Relaxed structures: SrTiO3

In SrTiO3, every Ti atom was replaced by Zr, Sn or Hf. Each began in the structure of SrTiO3, and the atoms and the lattice relaxed within its symmetry.

SrZrO3 (I4/mcm), held on the lattice of SrTiO3, relaxed in PBE:
{"group": "I4/mcm", "cell": {"a": 5.555, "c": 7.893}, "sites": [["O", "4a", 0, 0, 0.25], ["O", "8h", 0.1828, 0.3172, 0], ["Sr", "4b", 0, 0.5, 0.25], ["Zr", "4c", 0, 0, 0]]}
